Relaxed structures: Ca2AuGa

Films of Ca2AuGa with (110) faces were cut to different thicknesses. Each has the bulk's composition, and bare surfaces. The in-plane lattice was held at the bulk's, and all atoms relaxed.

The (110) surface of Ca2AuGa (P4/mmm), 5.0 Å film, relaxed in PBEsol:
8
Lattice="7.3036 0 0 0 5.0465 0 0 0 15.5237" pbc="T T F"
Ca 1.789 2.523 6.334
Ca 5.515 2.523 6.334
Ga 3.652 0 6.804
Au 0 0 6.892
Au 0 2.523 8.632
Ga 3.652 2.523 8.72
Ca 1.789 0 9.189
Ca 5.515 0 9.189

The (110) surface of Ca2AuGa (P4/mmm), 5.0 Å film, relaxed in r2SCAN:
8
Lattice="7.4188 0 0 0 5.0861 0 0 0 15.5237" pbc="T T F"
Ca 1.821 2.543 6.339
Ca 5.597 2.543 6.339
Ga 3.709 0 6.785
Au 0 0 6.886
Au 0 2.543 8.637
Ga 3.709 2.543 8.739
Ca 1.821 0 9.185
Ca 5.597 0 9.185

The (110) surface of Ca2AuGa (P4/mmm), 7.6 Å film, relaxed in PBEsol:
12
Lattice="7.3036 0 0 0 5.0465 0 0 0 18.0474" pbc="T T F"
Ca 1.821 2.523 6.423
Ca 5.483 2.523 6.423
Ga 3.652 0 6.53
Au 0 0 6.715
Ca 1.807 0 9.024
Ca 5.497 0 9.024
Au 0 2.523 9.024
Ga 3.652 2.523 9.024
Au 0 0 11.333
Ga 3.652 0 11.518
Ca 1.821 2.523 11.624
Ca 5.483 2.523 11.624

The (110) surface of Ca2AuGa (P4/mmm), 7.6 Å film, relaxed in r2SCAN:
12
Lattice="7.4188 0 0 0 5.0861 0 0 0 18.0474" pbc="T T F"
Ca 1.863 2.543 6.409
Ca 5.556 2.543 6.409
Ga 3.709 0 6.476
Au 0 0 6.705
Ca 1.846 0 9.024
Ca 5.573 0 9.024
Au 0 2.543 9.024
Ga 3.709 2.543 9.024
Au 0 0 11.342
Ga 3.709 0 11.571
Ca 1.863 2.543 11.639
Ca 5.556 2.543 11.639

The (110) surface of Ca2AuGa (P4/mmm), 10.1 Å film, relaxed in PBEsol:
16
Lattice="7.3036 0 0 0 5.0465 0 0 0 20.5711" pbc="T T F"
Ca 1.792 2.523 6.336
Ca 5.511 2.523 6.336
Ga 3.652 0 6.696
Au 0 0 6.791
Au 0 2.523 8.75
Ga 3.652 2.523 8.766
Ca 1.78 0 9.114
Ca 5.523 0 9.114
Ca 1.78 2.523 11.457
Ca 5.523 2.523 11.457
Au 0 0 11.821
Ga 3.652 0 11.805
Au 0 2.523 13.78
Ga 3.652 2.523 13.875
Ca 1.792 0 14.235
Ca 5.511 0 14.235

The (110) surface of Ca2AuGa (P4/mmm), 10.1 Å film, relaxed in r2SCAN:
16
Lattice="7.4188 0 0 0 5.0861 0 0 0 20.5711" pbc="T T F"
Ca 1.822 2.543 6.332
Ca 5.597 2.543 6.332
Ga 3.709 0 6.632
Au 0 0 6.763
Au 0 2.543 8.774
Ga 3.709 2.543 8.763
Ca 1.814 0 9.093
Ca 5.605 0 9.093
Ca 1.814 2.543 11.478
Ca 5.605 2.543 11.478
Au 0 0 11.797
Ga 3.709 0 11.808
Au 0 2.543 13.808
Ga 3.709 2.543 13.939
Ca 1.822 0 14.239
Ca 5.597 0 14.239
